Relaxed structures: WO3

In WO3, one W atom in 8 was replaced by Ga or Ir. All runs used one cell of 32 atoms, in which the atoms and the lattice relaxed.

WO3 (Pm-3m), relaxed in vdW-DF-cx (SIESTA):
{"group": "Pm-3m", "cell": {"a": 3.81}, "sites": [["O", "3d", 0, 0, 0.5], ["W", "1a", 0, 0, 0]]}

Ga substituting for W in WO3 (Pm-3m), 1 in 8, spin-polarized, relaxed in r2SCAN (our DFT code):
{"group": "Pm-3m", "cell": {"a": 7.607}, "sites": [["Ga", "1a", 0, 0, 0], ["O", "6e", 0, 0, 0.2556], ["O", "6f", 0.2501, 0.5, 0.5], ["O", "12h", 0, 0.2514, 0.5], ["W", "1b", 0.5, 0.5, 0.5], ["W", "3c", 0, 0.5, 0.5], ["W", "3d", 0, 0, 0.5]]}

Ga substituting for W in WO3 (Pm-3m), 1 in 8, spin-polarized, relaxed in PBEsol (our DFT code):
{"group": "Pm-3m", "cell": {"a": 7.614}, "sites": [["Ga", "1a", 0, 0, 0], ["O", "6e", 0, 0, 0.2559], ["O", "6f", 0.2502, 0.5, 0.5], ["O", "12h", 0, 0.2515, 0.5], ["W", "1b", 0.5, 0.5, 0.5], ["W", "3c", 0, 0.5, 0.5], ["W", "3d", 0, 0, 0.5]]}

Ga substituting for W in WO3 (Pm-3m), 1 in 8, spin-polarized, relaxed in LDA (VASP) (doubtful):
{"group": "Pm-3m", "cell": {"a": 7.592}, "sites": [["Ga", "1a", 0, 0, 0], ["O", "6e", 0, 0, 0.2551], ["O", "6f", 0.2502, 0.5, 0.5], ["O", "12h", 0, 0.2515, 0.5], ["W", "1b", 0.5, 0.5, 0.5], ["W", "3c", 0, 0.5, 0.5], ["W", "3d", 0, 0, 0.5]]}

Ga substituting for W in WO3 (Pm-3m), 1 in 8, spin-polarized, relaxed in r2SCAN+rVV10 (our DFT code):
{"group": "Pm-3m", "cell": {"a": 7.596}, "sites": [["Ga", "1a", 0, 0, 0], ["O", "6e", 0, 0, 0.2552], ["O", "6f", 0.2501, 0.5, 0.5], ["O", "12h", 0, 0.2514, 0.5], ["W", "1b", 0.5, 0.5, 0.5], ["W", "3c", 0, 0.5, 0.5], ["W", "3d", 0, 0, 0.5]]}

Ga substituting for W in WO3 (Pm-3m), 1 in 8, spin-polarized, relaxed in MS0 (VASP):
{"group": "Pm-3m", "cell": {"a": 7.632}, "sites": [["Ga", "1a", 0, 0, 0], ["O", "6e", 0, 0, 0.256], ["O", "6f", 0.2501, 0.5, 0.5], ["O", "12h", 0, 0.2515, 0.5], ["W", "1b", 0.5, 0.5, 0.5], ["W", "3c", 0, 0.5, 0.5], ["W", "3d", 0, 0, 0.5]]}

Ir substituting for W in WO3 (Pm-3m), 1 in 8, spin-polarized, relaxed in r2SCAN (our DFT code) (doubtful):
{"group": "Pm-3m", "cell": {"a": 7.581}, "sites": [["Ir", "1a", 0, 0, 0], ["O", "6e", 0, 0, 0.2496], ["O", "6f", 0.25, 0.5, 0.5], ["O", "12h", 0, 0.2501, 0.5], ["W", "1b", 0.5, 0.5, 0.5], ["W", "3c", 0, 0.5, 0.5], ["W", "3d", 0, 0, 0.5]]}

Ir substituting for W in WO3 (Pm-3m), 1 in 8, spin-polarized, relaxed in PBEsol (our DFT code):
{"group": "Pm-3m", "cell": {"a": 7.585}, "sites": [["Ir", "1a", 0, 0, 0], ["O", "6e", 0, 0, 0.2494], ["O", "6f", 0.25, 0.5, 0.5], ["O", "12h", 0, 0.2501, 0.5], ["W", "1b", 0.5, 0.5, 0.5], ["W", "3c", 0, 0.5, 0.5], ["W", "3d", 0, 0, 0.5]]}

Ir substituting for W in WO3 (Pm-3m), 1 in 8, spin-polarized, relaxed in LDA (VASP) (doubtful):
{"group": "Pm-3m", "cell": {"a": 7.57}, "sites": [["Ir", "1a", 0, 0, 0], ["O", "6e", 0, 0, 0.2488], ["O", "6f", 0.25, 0.5, 0.5], ["O", "12h", 0, 0.25, 0.5], ["W", "1b", 0.5, 0.5, 0.5], ["W", "3c", 0, 0.5, 0.5], ["W", "3d", 0, 0, 0.5]]}

Ir substituting for W in WO3 (Pm-3m), 1 in 8, spin-polarized, relaxed in r2SCAN+rVV10 (our DFT code):
{"group": "Pm-3m", "cell": {"a": 7.57}, "sites": [["Ir", "1a", 0, 0, 0], ["O", "6e", 0, 0, 0.2495], ["O", "6f", 0.25, 0.5, 0.5], ["O", "12h", 0, 0.2501, 0.5], ["W", "1b", 0.5, 0.5, 0.5], ["W", "3c", 0, 0.5, 0.5], ["W", "3d", 0, 0, 0.5]]}

Ir substituting for W in WO3 (Pm-3m), 1 in 8, spin-polarized, relaxed in MS0 (VASP):
{"group": "Pm-3m", "cell": {"a": 7.604}, "sites": [["Ir", "1a", 0, 0, 0], ["O", "6e", 0, 0, 0.2494], ["O", "6f", 0.25, 0.5, 0.5], ["O", "12h", 0, 0.25, 0.5], ["W", "1b", 0.5, 0.5, 0.5], ["W", "3c", 0, 0.5, 0.5], ["W", "3d", 0, 0, 0.5]]}

Ir substituting for W in WO3 (Pm-3m), 1 in 8, spin-polarized, relaxed in vdW-DF-cx (SIESTA):
{"group": "Pm-3m", "cell": {"a": 7.606}, "sites": [["Ir", "1a", 0, 0, 0], ["O", "6e", 0, 0, 0.2492], ["O", "6f", 0.25, 0.5, 0.5], ["O", "12h", 0, 0.2501, 0.5], ["W", "1b", 0.5, 0.5, 0.5], ["W", "3c", 0, 0.5, 0.5], ["W", "3d", 0, 0, 0.5]]}
